Crystal record: Nb4TaC2N3 (P-6m2)

This crystal was modelled from Nb4VC2N3 (P-6m2; itself made from NbN by substitution) by replacing V by Ta.

Method
PBEsol: plane-wave DFT (VASP), gave the structure
PET-OMat-S: machine-learned potential, relaxed for itself

Computing times, on virtual CPUs of a shared server
Method | k-points | One run
PBEsol (VASP) | 13×13×2 | 3.9 min on 1 CPU
r2SCAN (VASP) | 13×13×2 | 6.5 min on 2 CPUs
PET-OMat-S | n/a | under 1 s on 1 CPU
One run is the wall time to compute the 10-atom cell from scratch, at fixed geometry with those k-points, plus any analysis of its bands, orbitals and charges, which differs between methods.

The density of states is a broadened average over interpolated bands, and can be 20% or more from the value at the Fermi level itself. The formation energy's elemental references include diamond-cubic C.

Properties
Property | PBEsol | PET-OMat-S
Formation energy (eV/atom) | −0.937 | −0.795
Volume per atom (Å³) | 10.89 | 11.34
Bulk modulus (GPa) | n/a | 294
Density of states at E_F (states/eV per atom) | 0.43 | n/a

It has no band gap in PBEsol.

Stability
At 0 K, PET-OMat-S finds no imaginary vibration in a supercell of 40 atoms.

Structure
The crystal is hexagonal (P-6m2). Its primitive cell in fractional coordinates:
a, b, c = 2.971, 2.971, 14.25 Å; α, β, γ = 90°, 90°, 120°
C 0.3333 0.6667 0.3975
C 0.3333 0.6667 0.6025
N 0.3333 0.6667 0
N 0.3333 0.6667 0.1965
N 0.3333 0.6667 0.8035
Ta 0.6667 0.3333 0.5
Nb 0.6667 0.3333 0.0997
Nb 0.6667 0.3333 0.3001
Nb 0.6667 0.3333 0.6999
Nb 0.6667 0.3333 0.9003